Trigonal TiRhCoGe from first principles

This crystal was modelled from TiRhCoSn (F-43m) by replacing Sn by Ge.

PBEsol: plane-wave DFT (VASP), gave the structure
PET-OMat-S: machine-learned potential, relaxed for itself
r2SCAN: meta-GGA DFT (VASP), at the PBEsol geometry

Computing times, on virtual CPUs of a shared Intel Xeon server
Method | k-points | One run
PBEsol (VASP) | 10×10×10 | not given
r2SCAN (VASP) | 10×10×10 | not given
PET-OMat-S | n/a | under 1 s on 1 CPU
PBEsol+DMFT (w2dynamics) | 12×12×12 | 9.8 min on 8 CPUs
One run is the wall time to compute the 8-atom cell from scratch, at fixed geometry with those k-points, plus any analysis of its bands, orbitals and charges, which differs between methods. DMFT's k-points and times are for primitive cells, which can have fewer atoms, and one run covers its bands and all the iterations of its loop.

The relaxed crystal lies within 0.1 Å of the higher symmetry F-43m. In a test of crystals so near a higher symmetry, about one in twenty had stopped over 1 meV per atom short of its minimum. Bulk TiRhCoGe was computed with one antiparallel order, which can lower its symmetry. At its relaxed geometry under PBEsol, the parallel order ends about 35 meV per magnetic atom higher, and no other order was tried.

data_TiRhCoGe
_symmetry_space_group_name_H-M 'R3m'
_symmetry_Int_Tables_number 160
_cell_length_a 4.207
_cell_length_b 4.207
_cell_length_c 10.266
_cell_angle_alpha 90
_cell_angle_beta 90
_cell_angle_gamma 120
loop_
_atom_site_label
_atom_site_fract_x
_atom_site_fract_y
_atom_site_fract_z
Ti1 0 0 0.0002
Co1 0 0 0.7482
Rh1 0 0 0.2513
Ge1 0 0 0.5003

Band gap (eV): PBEsol gives 0.28, r2SCAN gives 0.51
Formation energy (eV/atom): PBEsol gives −0.611, PET-OMat-S gives −0.571
Volume per atom (Å³): PBEsol gives 13.11, PET-OMat-S gives 13.70
Bulk modulus (GPa): PET-OMat-S gives 185

Dynamical mean-field theory (PBEsol+DMFT in w2dynamics; U = 7.3 eV and J = 0.88 eV on Co d; U = 4.5 eV and J = 0.67 eV on Rh d; U = 3.7 eV and J = 0.57 eV on Ti d) describes the paramagnet at 600 K. Such results depend on U and J. The paramagnet is a metal whose quasiparticles are damped, so its mass enhancement is rough. It has a mass enhancement of 2.7 and unscreened d moments of up to 1.0 μB.

At 0 K, PET-OMat-S finds no imaginary vibration in a supercell of 32 atoms.